Relaxed structures: Pb4Sb6S13

Hydrostatic pressure was applied to Pb4Sb6S13. The atoms and the lattice relaxed at each pressure.

Pb4Sb6S13 (P1), relaxed in r2SCAN+rVV10:
46
Lattice="4.0182 0.0751 -0.0012 -1.6563 16.3811 0.0258 -2.0162 -0.5705 17.3059" pbc="T T T"
S 2.004 3.921 0.087
Sb 0.444 7.022 0.962
S -0.011 1.077 1.312
Pb 0.255 12.607 1.598
S 0.242 9.306 1.756
Sb -0.369 3.469 1.955
S 2.205 14.209 2.773
Sb 2.559 -0.023 3.146
S 2.208 6.466 3.22
S 2.057 2.759 3.795
Pb 2.263 9.238 3.78
S 0.309 11.599 4.534
S 0.09 0.025 5.095
Sb 0.551 5.779 5.059
Sb -1.74 12.878 5.51
S 0.248 8.099 5.775
Sb -0.334 2.313 5.957
S 2.203 5.323 6.974
S -1.601 11.103 7.364
S 0.355 14.094 7.419
S 1.955 1.69 7.55
Pb -1.74 7.938 7.92
Pb -1.746 15.796 8.685
Sb 0.663 12.152 8.911
Sb 0.486 4.35 9.061
S 0.241 6.738 9.723
S -1.687 13.49 10.382
S 2.266 3.969 10.716
S -1.833 9.525 10.657
S 2.013 0.202 10.783
Pb -1.789 6.956 11.898
Sb -0.101 10.616 12.108
Sb 0.609 14.569 12.201
Pb -0.016 1.804 12.355
S 0.174 8.591 13.473
S -0.089 4.733 13.622
S -1.638 15.575 13.605
S -1.812 11.604 13.892
S 1.971 1.959 14.58
Sb 1.728 4.356 15.247
Sb -0.16 13.067 15.424
Pb -1.788 9.334 15.612
Pb -0.004 0.64 16.325
S 0.243 6.987 16.666
S 0.151 11.077 16.839
S -1.911 14.035 16.921

Pb4Sb6S13 (P1), relaxed in rVV10:
46
Lattice="4.1006 0.1893 -0.0003 -1.2296 16.6444 0.0145 -2.0682 -0.6498 17.6021" pbc="T T T"
S 1.881 4.053 0.122
Sb 0.895 7.205 1.005
S -0.147 1.029 1.343
Pb 0.574 12.816 1.589
S 0.627 9.543 1.778
Sb 3.591 3.658 2.001
S 2.527 14.484 2.822
S 2.667 6.644 3.233
Sb 1.255 16.655 3.227
Pb 2.68 9.509 3.835
S 1.952 2.929 3.899
S 0.741 11.835 4.582
Sb 0.966 5.959 5.135
S -0.015 -0.042 5.181
Sb -1.42 13.075 5.591
S 0.652 8.326 5.855
Sb -0.461 2.309 6.04
S 2.688 5.497 7.042
S -1.167 11.268 7.491
S 0.771 14.4 7.521
S 1.899 1.79 7.698
Pb -1.376 8.127 8.046
Pb -1.435 16.06 8.843
Sb 0.926 4.517 9.145
Sb 1.131 12.418 9.053
S 0.664 6.969 9.843
S -1.307 13.692 10.552
S -1.339 3.985 10.804
S -1.527 9.711 10.791
S 1.937 0.291 10.988
Pb -1.374 7.044 12.037
Sb 0.222 10.791 12.305
Sb 1.007 14.863 12.393
Pb -0.234 1.789 12.659
S 0.547 8.715 13.679
S -0.28 4.765 13.949
S -1.304 15.737 13.862
S -1.556 11.754 14.112
S 1.845 1.939 14.876
Sb 1.554 4.414 15.602
Sb 0.09 13.266 15.675
Pb -1.464 9.422 15.85
Pb -0.162 0.563 16.611
S 0.638 7.108 16.932
S 0.463 11.24 17.124
S -1.714 14.223 17.187

Pb4Sb6S13 (P1), at 0.5 GPa, relaxed in r2SCAN+rVV10:
46
Lattice="4.0001 0.0675 -0.0005 -1.6771 16.2931 0.037 -2.0042 -0.5524 17.2384" pbc="T T T"
S 2 3.909 0.091
Sb 0.417 6.975 0.954
S -0.004 1.072 1.312
Pb 0.235 12.521 1.608
S 0.224 9.26 1.74
Sb -0.35 3.464 1.953
S 2.181 14.132 2.776
Sb 2.529 -0.021 3.144
S 2.176 6.421 3.201
S 2.05 2.739 3.792
Pb 2.236 9.194 3.768
S 0.285 11.529 4.523
Sb 0.513 5.738 5.04
S 0.086 0.024 5.091
Sb -1.748 12.828 5.483
S 0.226 8.061 5.752
Sb -0.317 2.313 5.954
S 2.171 5.285 6.948
S -1.623 11.033 7.333
S 0.329 14.014 7.395
S 1.948 1.684 7.542
Pb 2.242 7.974 7.898
Pb -1.749 15.713 8.664
Sb 0.62 12.067 8.883
Sb 0.444 4.317 9.031
S 0.213 6.7 9.693
S -1.698 13.406 10.354
S -1.845 9.489 10.617
S 2.014 0.196 10.74
S 2.227 3.937 10.687
Pb -1.814 6.923 11.867
Sb -0.109 10.585 12.065
Sb 0.575 14.472 12.17
Pb 0.005 1.804 12.299
S 0.15 8.559 13.431
S -0.072 4.736 13.552
S -1.652 15.495 13.569
S -1.823 11.566 13.845
S 1.978 1.963 14.518
Sb -2.25 4.289 15.181
Sb -0.158 13.022 15.377
Pb -1.803 9.291 15.563
Pb 0.006 0.653 16.264
S 0.225 6.957 16.591
S 0.136 11.031 16.787
S -1.91 13.981 16.878

Pb4Sb6S13 (P1), at 0.5 GPa, relaxed in rVV10:
46
Lattice="4.0711 0.1202 0.0056 -1.496 16.5385 0.0458 -2.0203 -0.5758 17.4867" pbc="T T T"
S 1.958 4.022 0.1
Sb 0.676 7.108 0.986
S -0.081 1.065 1.336
Pb 0.373 12.71 1.625
S 0.431 9.443 1.764
Sb -0.431 3.503 1.985
S 2.338 14.377 2.847
Sb 2.485 -0.006 3.205
S 2.43 6.541 3.23
Pb 2.479 9.392 3.831
S 2.003 2.863 3.875
S 0.512 11.714 4.568
Sb 0.733 5.862 5.123
S 0.023 -0.001 5.171
Sb -1.594 13.018 5.555
S 0.434 8.227 5.837
Sb -0.405 2.344 6.039
S 2.421 5.39 7.048
S -1.402 11.178 7.446
S 0.548 14.259 7.478
S 1.929 1.759 7.692
Pb -1.59 8.069 8.025
Pb -1.595 15.96 8.797
Sb 0.865 12.273 9.009
Sb 0.651 4.427 9.159
S 0.412 6.868 9.836
S -1.512 13.601 10.51
S -1.716 9.652 10.75
S -1.619 3.949 10.845
S 2.023 0.256 10.893
Pb -1.631 7.008 12.033
Sb 0.044 10.748 12.248
Sb 0.791 14.738 12.349
Pb -0.062 1.836 12.511
S 0.33 8.683 13.637
S -0.117 4.802 13.765
S -1.486 15.705 13.796
S -1.715 11.754 14.045
S 1.965 1.986 14.746
Sb 1.698 4.442 15.441
Sb -0.038 13.245 15.616
Pb -1.657 9.416 15.788
Pb -0.047 0.637 16.501
S 0.456 7.077 16.803
S 0.292 11.213 17.057
S -1.839 14.214 17.134

Pb4Sb6S13 (P1), at 1 GPa, relaxed in r2SCAN+rVV10:
46
Lattice="3.9774 0.0579 -0.0021 -1.7055 16.2281 0.0373 -1.9986 -0.5455 17.1865" pbc="T T T"
S 1.985 3.901 0.092
Sb 0.377 6.936 0.942
S -0.001 1.066 1.319
Pb 0.204 12.458 1.609
S 0.192 9.222 1.718
Sb -0.332 3.461 1.941
S 2.143 14.069 2.771
Sb 2.493 -0.02 3.144
S 2.142 6.384 3.182
S 2.038 2.717 3.782
Pb 2.195 9.153 3.751
S 0.25 11.469 4.51
Sb 0.471 5.705 5.021
S 0.086 0.02 5.09
Sb -1.766 12.79 5.452
S 0.194 8.029 5.73
Sb -0.299 2.311 5.95
S 2.137 5.25 6.922
S -1.649 10.975 7.295
S 0.29 13.945 7.366
S 1.936 1.676 7.536
Pb 2.196 7.944 7.872
Pb -1.766 15.646 8.636
Sb 0.567 11.991 8.843
Sb 0.396 4.284 9.005
S 0.178 6.668 9.661
S -1.722 13.34 10.327
S -1.868 9.46 10.577
S 2.006 0.183 10.708
S 2.184 3.9 10.662
Pb -1.84 6.898 11.839
Sb -0.128 10.551 12.026
Sb 0.524 14.394 12.139
Pb 0.013 1.792 12.253
S 0.121 8.524 13.391
S -0.065 4.734 13.497
S -1.68 15.428 13.541
S -1.846 11.535 13.802
S 1.971 1.958 14.473
Sb -2.209 4.294 15.122
Sb -0.175 12.988 15.342
Pb -1.827 9.252 15.518
Pb 0.007 0.657 16.224
S 0.19 6.923 16.522
S 0.106 10.99 16.74
S -1.933 13.941 16.845

Pb4Sb6S13 (P1), at 1 GPa, relaxed in rVV10:
46
Lattice="4.0508 0.0997 0.0041 -1.57 16.4667 0.049 -2.0141 -0.5599 17.4067" pbc="T T T"
S 1.971 4.008 0.095
Sb 0.589 7.062 0.972
S -0.056 1.068 1.335
Pb 0.309 12.642 1.628
S 0.359 9.396 1.742
Sb -0.396 3.505 1.976
S 2.274 14.311 2.842
Sb 2.462 -0.006 3.2
S 2.344 6.492 3.208
Pb 2.398 9.334 3.812
S 2.012 2.832 3.863
S 0.441 11.645 4.548
Sb 0.644 5.817 5.098
S 0.036 -0.001 5.164
Sb -1.642 12.974 5.522
S 0.356 8.181 5.81
Sb -0.373 2.341 6.027
S 2.333 5.342 7.021
S -1.466 11.111 7.401
S 0.48 14.181 7.438
S 1.935 1.738 7.673
Pb -1.662 8.032 7.995
Pb -1.634 15.886 8.756
Sb 0.78 12.186 8.96
Sb 0.554 4.382 9.128
S 0.326 6.815 9.797
S -1.564 13.531 10.465
S -1.786 9.604 10.702
S 2.043 0.238 10.837
S 2.353 4.02 10.825
Pb -1.725 6.973 11.998
Sb -0.022 10.711 12.193
Sb 0.722 14.652 12.299
Pb -0.005 1.843 12.426
S 0.248 8.646 13.58
S -0.08 4.803 13.669
S -1.533 15.654 13.739
S -1.778 11.724 13.984
S 1.989 1.992 14.667
Sb 1.744 4.44 15.345
Sb -0.087 13.207 15.555
Pb -1.729 9.382 15.725
Pb -0.02 0.656 16.425
S 0.376 7.046 16.711
S 0.225 11.169 16.986
S -1.889 14.178 17.073

Pb4Sb6S13 (P1), at 1.5 GPa, relaxed in r2SCAN+rVV10:
46
Lattice="3.9591 0.0507 -0.0015 -1.727 16.1692 0.0402 -1.9857 -0.5363 17.1354" pbc="T T T"
S 1.974 3.89 0.098
Sb 0.346 6.897 0.933
S 0.003 1.065 1.317
Pb 0.183 12.396 1.613
S 0.17 9.186 1.7
Sb -0.314 3.46 1.943
S 2.119 14.019 2.773
Sb 2.46 -0.011 3.148
S 2.116 6.354 3.163
Pb 2.165 9.118 3.738
S 2.027 2.703 3.782
S 0.225 11.423 4.494
Sb 0.436 5.677 5.003
S 0.087 0.013 5.089
Sb -1.777 12.761 5.428
S 0.174 8 5.707
Sb -0.279 2.308 5.942
S 2.113 5.22 6.898
S -1.663 10.93 7.267
S 0.261 13.892 7.341
S 1.928 1.666 7.528
Pb 2.165 7.916 7.852
Pb -1.776 15.586 8.617
Sb 0.524 11.928 8.813
Sb 0.362 4.261 8.986
S 0.157 6.64 9.639
S -1.738 13.287 10.3
S -1.878 9.425 10.543
S 2.159 3.878 10.642
S 1.998 0.174 10.681
Pb -1.853 6.874 11.811
Sb -0.135 10.529 11.99
Sb 0.489 14.324 12.111
Pb 0.023 1.783 12.206
S 0.105 8.497 13.347
S -0.056 4.728 13.441
S -1.694 15.375 13.511
S -1.856 11.507 13.764
S 1.973 1.957 14.424
Sb -2.171 4.297 15.067
Sb -0.177 12.957 15.305
Pb -1.837 9.221 15.474
Pb 0.015 0.658 16.174
S 0.171 6.898 16.456
S 0.095 10.953 16.697
S -1.94 13.904 16.818

Pb4Sb6S13 (P1), at 1.5 GPa, relaxed in rVV10:
46
Lattice="4.0263 0.0832 0.0027 -1.6268 16.4036 0.0458 -2.0056 -0.5532 17.3663" pbc="T T T"
S 1.972 3.991 0.098
Sb 0.517 7.02 0.954
S -0.043 1.065 1.337
Pb 0.26 12.578 1.63
S 0.303 9.352 1.722
Sb -0.366 3.502 1.972
S 2.222 14.257 2.831
Sb 2.425 -0.004 3.199
S 2.28 6.451 3.188
Pb 2.331 9.288 3.798
S 2.009 2.799 3.855
S 0.38 11.582 4.535
Sb 0.574 5.778 5.079
S 0.037 -0.004 5.162
Sb -1.68 12.94 5.494
S 0.3 8.14 5.791
Sb -0.345 2.34 6.027
S 2.264 5.3 6.998
S -1.521 11.056 7.369
S 0.416 14.111 7.409
S 1.935 1.718 7.672
Pb -1.712 8.002 7.979
Pb -1.669 15.811 8.73
Sb 0.698 12.11 8.924
Sb 0.482 4.346 9.114
S 0.261 6.777 9.782
S -1.611 13.466 10.445
S -1.829 9.568 10.671
S 2.044 0.217 10.808
S 2.287 3.972 10.812
Pb -1.785 6.946 11.981
Sb -0.063 10.678 12.16
Sb 0.653 14.569 12.273
Pb 0.024 1.829 12.378
S 0.19 8.614 13.55
S -0.065 4.798 13.621
S -1.577 15.592 13.71
S -1.82 11.688 13.946
S 1.996 1.988 14.619
Sb 1.775 4.43 15.29
Sb -0.118 13.168 15.525
Pb -1.777 9.351 15.691
Pb -0.006 0.66 16.385
S 0.312 7.012 16.65
S 0.178 11.127 16.951
S -1.921 14.132 17.053
